Computed properties of WTi3O8 (C222)

This crystal was built from NbTi3O8 (C222; itself made from TiO2 by substitution) by replacing Nb by W.

How was it computed?
Structure relaxed by PBE in the program Quantum ESPRESSO. Also run on that structure: LDA (VASP). Relaxed separately: the machine-learned potential SevenNet-0.

Computing times, on virtual CPUs of a shared server
Method | k-points | One run
PBE (Quantum ESPRESSO) | 6×6×6 | 2.1 min on 16 CPUs
SevenNet-0 | n/a | 1 s on 1 CPU
One run is the wall time to compute the 12-atom cell from scratch, at fixed geometry with those k-points, plus any analysis of its bands, orbitals and charges, which differs between methods.

The density of states is a broadened average over interpolated bands, and can be 20% or more from the value at the Fermi level itself. The orbitals' densities at the program's own Fermi level add up to more than the PBE density of states. Two such values in three are over 10% too low, and some by half. PBE often misses the gap of magnetic compounds like this one. The spins were started parallel, and another order may lie lower.

Where are the atoms?
The crystal is orthorhombic (C222). Its primitive cell in POSCAR format:
WTi3O8
1.0
-2.8762 -4.751 0
5.5538 -0.0202 0
0 0 5.4748
O Ti W
8 3 1
Direct
0.7091 0.7874 0.7484
0.2067 0.7933 0
0.2909 0.2126 0.7484
0.7933 0.2067 0
0.2126 0.2909 0.2516
0.7038 0.2962 0.5
0.7874 0.7091 0.2516
0.2962 0.7038 0.5
0 0 0
0.5 0 0.7614
0 0.5 0.2386
0.5 0.5 0.5

What does the calculation predict?
Property | Method and value
Formation energy (eV/atom) | PBE gives −2.704
Spin moment per atom (μB) | PBE gives 0.12, LDA gives 0.10
Volume per atom (Å³) | PBE gives 12.06, SevenNet-0 gives 12.25
Bulk modulus (GPa) | SevenNet-0 gives 162
Density of states within 0.4 eV of E_F (states/eV per atom) | PBE gives 0.50, LDA gives 0.55

It has no band gap in PBE, and the states at the Fermi level are mainly Ti d and W d.

What is known of its stability?
At 0 K, SevenNet-0 finds no imaginary vibration in a supercell of 24 atoms.